Relaxed structures: ScHfGa6

One point defect at a time was put into ScHfGa6: Sc vacancy; Hf-on-Sc antisite; Sc-on-Ga antisite (next to 8 Ga and 4 Hf). The perfect cell has 32 atoms. Its lattice was held, and the atoms relaxed.

ScHfGa6 (P4/mmm), relaxed in PBEsol:
{"group": "P4/mmm", "cell": {"a": 4.044, "c": 8.083}, "sites": [["Ga", "1c", 0.5, 0.5, 0], ["Ga", "1d", 0.5, 0.5, 0.5], ["Ga", "4i", 0, 0.5, 0.2485], ["Hf", "1b", 0, 0, 0.5], ["Sc", "1a", 0, 0, 0]]}

ScHfGa6 (P4/mmm), relaxed in r2SCAN+SOC:
{"group": "P4/mmm", "cell": {"a": 4.067, "c": 8.122}, "sites": [["Ga", "1c", 0.5, 0.5, 0], ["Ga", "1d", 0.5, 0.5, 0.5], ["Ga", "4i", 0, 0.5, 0.2488], ["Hf", "1b", 0, 0, 0.5], ["Sc", "1a", 0, 0, 0]]}

A neutral Sc vacancy in ScHfGa6 (P4/mmm), 32-atom cell, relaxed in r2SCAN:
{"group": "I4/mmm", "cell": {"a": 8.137, "c": 16.243}, "sites": [["Ga", "8f", 0.25, 0.25, 0.25], ["Ga", "8h", 0.2398, 0.2398, 0], ["Ga", "16n", 0, 0.2397, 0.1201], ["Ga", "16n", 0, 0.2524, 0.3764], ["Hf", "4d", 0, 0.5, 0.25], ["Hf", "4e", 0, 0, 0.252], ["Sc", "2b", 0, 0, 0.5], ["Sc", "4c", 0, 0.5, 0]]}

A neutral Sc vacancy in ScHfGa6 (P4/mmm), 32-atom cell, relaxed in PBEsol:
{"group": "I4/mmm", "cell": {"a": 8.088, "c": 16.167}, "sites": [["Ga", "8f", 0.25, 0.25, 0.25], ["Ga", "8h", 0.2404, 0.2404, 0], ["Ga", "16n", 0, 0.2405, 0.1203], ["Ga", "16n", 0, 0.2524, 0.3765], ["Hf", "4d", 0, 0.5, 0.25], ["Hf", "4e", 0, 0, 0.252], ["Sc", "2b", 0, 0, 0.5], ["Sc", "4c", 0, 0.5, 0]]}

A neutral Sc vacancy in ScHfGa6 (P4/mmm), 32-atom cell, relaxed in r2SCAN+SOC:
{"group": "I4/mmm", "cell": {"a": 8.134, "c": 16.244}, "sites": [["Ga", "8f", 0.25, 0.25, 0.25], ["Ga", "8h", 0.2396, 0.2396, 0], ["Ga", "16n", 0, 0.2397, 0.1202], ["Ga", "16n", 0, 0.2525, 0.3764], ["Hf", "4d", 0, 0.5, 0.25], ["Hf", "4e", 0, 0, 0.2521], ["Sc", "2b", 0, 0, 0.5], ["Sc", "4c", 0, 0.5, 0]]}

A neutral Hf-on-Sc antisite in ScHfGa6 (P4/mmm), 32-atom cell, relaxed in r2SCAN:
{"group": "I4/mmm", "cell": {"a": 8.137, "c": 16.243}, "sites": [["Ga", "8f", 0.25, 0.25, 0.25], ["Ga", "8h", 0.2492, 0.2492, 0.5], ["Ga", "16n", 0, 0.2501, 0.3756], ["Ga", "16n", 0, 0.2508, 0.1247], ["Hf", "2a", 0, 0, 0], ["Hf", "4d", 0, 0.5, 0.25], ["Hf", "4e", 0, 0, 0.2504], ["Sc", "2b", 0, 0, 0.5], ["Sc", "4c", 0, 0.5, 0]]}

A neutral Hf-on-Sc antisite in ScHfGa6 (P4/mmm), 32-atom cell, relaxed in PBEsol:
{"group": "I4/mmm", "cell": {"a": 8.088, "c": 16.167}, "sites": [["Ga", "8f", 0.25, 0.25, 0.25], ["Ga", "8h", 0.2491, 0.2491, 0.5], ["Ga", "16n", 0, 0.25, 0.3758], ["Ga", "16n", 0, 0.2509, 0.1246], ["Hf", "2a", 0, 0, 0], ["Hf", "4d", 0, 0.5, 0.25], ["Hf", "4e", 0, 0, 0.2504], ["Sc", "2b", 0, 0, 0.5], ["Sc", "4c", 0, 0.5, 0]]}

A neutral Hf-on-Sc antisite in ScHfGa6 (P4/mmm), 32-atom cell, relaxed in r2SCAN+SOC:
{"group": "I4/mmm", "cell": {"a": 8.134, "c": 16.244}, "sites": [["Ga", "8f", 0.25, 0.25, 0.25], ["Ga", "8h", 0.2493, 0.2493, 0.5], ["Ga", "16n", 0, 0.25, 0.3756], ["Ga", "16n", 0, 0.2508, 0.1247], ["Hf", "2a", 0, 0, 0], ["Hf", "4d", 0, 0.5, 0.25], ["Hf", "4e", 0, 0, 0.2504], ["Sc", "2b", 0, 0, 0.5], ["Sc", "4c", 0, 0.5, 0]]}

A neutral Sc-on-Ga antisite (next to 8 Ga and 4 Hf) in ScHfGa6 (P4/mmm), 32-atom cell, relaxed in r2SCAN:
{"group": "I4/mmm", "cell": {"a": 8.137, "c": 16.243}, "sites": [["Ga", "2a", 0, 0, 0], ["Ga", "4c", 0, 0.5, 0], ["Ga", "4d", 0, 0.5, 0.25], ["Ga", "4e", 0, 0, 0.2563], ["Ga", "16n", 0, 0.2496, 0.3785], ["Ga", "16n", 0, 0.2555, 0.1287], ["Hf", "8h", 0.2363, 0.2363, 0], ["Sc", "2b", 0, 0, 0.5], ["Sc", "8f", 0.25, 0.25, 0.25]]}

A neutral Sc-on-Ga antisite (next to 8 Ga and 4 Hf) in ScHfGa6 (P4/mmm), 32-atom cell, relaxed in PBEsol:
{"group": "I4/mmm", "cell": {"a": 8.088, "c": 16.167}, "sites": [["Ga", "2a", 0, 0, 0], ["Ga", "4c", 0, 0.5, 0], ["Ga", "4d", 0, 0.5, 0.25], ["Ga", "4e", 0, 0, 0.2554], ["Ga", "16n", 0, 0.2491, 0.3781], ["Ga", "16n", 0, 0.2547, 0.1287], ["Hf", "8h", 0.2372, 0.2372, 0], ["Sc", "2b", 0, 0, 0.5], ["Sc", "8f", 0.25, 0.25, 0.25]]}

A neutral Sc-on-Ga antisite (next to 8 Ga and 4 Hf) in ScHfGa6 (P4/mmm), 32-atom cell, relaxed in r2SCAN+SOC:
{"group": "I4/mmm", "cell": {"a": 8.134, "c": 16.244}, "sites": [["Ga", "2a", 0, 0, 0], ["Ga", "4c", 0, 0.5, 0], ["Ga", "4d", 0, 0.5, 0.25], ["Ga", "4e", 0, 0, 0.2562], ["Ga", "16n", 0, 0.2495, 0.3785], ["Ga", "16n", 0, 0.2555, 0.1287], ["Hf", "8h", 0.2363, 0.2363, 0], ["Sc", "2b", 0, 0, 0.5], ["Sc", "8f", 0.25, 0.25, 0.25]]}
